Relaxed structures: MgCdTi2O6

One point defect at a time was put into MgCdTi2O6: Ti-on-Mg antisite; Cd-on-Ti antisite (site 1 of 2); Ti vacancy (site 2 of 2). The perfect cell has 40 atoms. Its lattice was held, and the atoms relaxed.

MgCdTi2O6 (R3), relaxed in PBEsol (VASP):
{"group": "R3", "cell": {"a": 5.156, "c": 14.237}, "sites": [["Cd", "3a", 0, 0, 0.634], ["Mg", "3a", 0, 0, 0.3555], ["O", "9b", 0.0114, 0.6531, 0.425], ["O", "9b", 0.073, 0.3502, 0.913], ["Ti", "3a", 0, 0, 0.1456], ["Ti", "3a", 0, 0, 0.8508]]}

A neutral Ti-on-Mg antisite in MgCdTi2O6 (R3), 40-atom cell, spin-polarized, relaxed in PBEsol (VASP):
{"group": "R3", "cell": {"a": 10.313, "c": 14.237}, "sites": [["Cd", "3a", 0, 0, 0.6328], ["Cd", "9b", 0.0027, 0.5018, 0.6332], ["Mg", "9b", 0.0002, 0.4994, 0.3551], ["O", "9b", 0.0091, 0.8051, 0.58], ["O", "9b", 0.0093, 0.3071, 0.5787], ["O", "9b", 0.0112, 0.6747, 0.0928], ["O", "9b", 0.0121, 0.1728, 0.0924], ["O", "9b", 0.03, 0.8736, 0.2508], ["O", "9b", 0.1619, 0.0073, 0.7572], ["O", "9b", 0.1683, 0.4956, 0.0907], ["O", "9b", 0.1746, 0.1376, 0.9123], ["Ti", "3a", 0, 0, 0.1453], ["Ti", "3a", 0, 0, 0.3539], ["Ti", "3a", 0, 0, 0.8475], ["Ti", "9b", 0.1647, 0.8301, 0.48], ["Ti", "9b", 0.1666, 0.3339, 0.1838]]}

A neutral Cd-on-Ti antisite (site 1 of 2) in MgCdTi2O6 (R3), 40-atom cell, spin-polarized, relaxed in PBEsol (VASP):
{"group": "R3", "cell": {"a": 10.313, "c": 14.237}, "sites": [["Cd", "3a", 0, 0, 0.6379], ["Cd", "3a", 0, 0, 0.8502], ["Cd", "9b", 0.1652, 0.3375, 0.968], ["Mg", "3a", 0, 0, 0.3551], ["Mg", "9b", 0.166, 0.8312, 0.6905], ["O", "9b", 0.0066, 0.8074, 0.5801], ["O", "9b", 0.0074, 0.3041, 0.5786], ["O", "9b", 0.013, 0.1719, 0.0918], ["O", "9b", 0.0149, 0.6742, 0.0918], ["O", "9b", 0.0295, 0.8715, 0.2469], ["O", "9b", 0.1649, 0.4898, 0.0922], ["O", "9b", 0.1695, 0.4918, 0.4192], ["O", "9b", 0.1727, 0.7051, 0.5827], ["Ti", "3a", 0, 0, 0.1463], ["Ti", "9b", 0.0017, 0.5008, 0.8501], ["Ti", "9b", 0.0056, 0.5037, 0.1451]]}

A neutral Ti vacancy (site 2 of 2) in MgCdTi2O6 (R3), 40-atom cell, spin-polarized, relaxed in PBEsol (VASP):
{"group": "R3", "cell": {"a": 10.313, "c": 14.237}, "sites": [["Cd", "3a", 0, 0, 0.6342], ["Cd", "9b", 0.1649, 0.3341, 0.9645], ["Mg", "3a", 0, 0, 0.3434], ["Mg", "9b", 0.0061, 0.5047, 0.3545], ["O", "9b", 0.007, 0.3009, 0.5793], ["O", "9b", 0.0076, 0.6697, 0.0944], ["O", "9b", 0.0132, 0.8114, 0.5782], ["O", "9b", 0.0212, 0.2143, 0.0872], ["O", "9b", 0.0312, 0.863, 0.2534], ["O", "9b", 0.1586, 0.008, 0.76], ["O", "9b", 0.163, 0.4915, 0.0896], ["O", "9b", 0.1757, 0.1377, 0.9159], ["Ti", "3a", 0, 0, 0.8534], ["Ti", "9b", 0.0006, 0.4981, 0.1462], ["Ti", "9b", 0.0076, 0.5097, 0.8512]]}
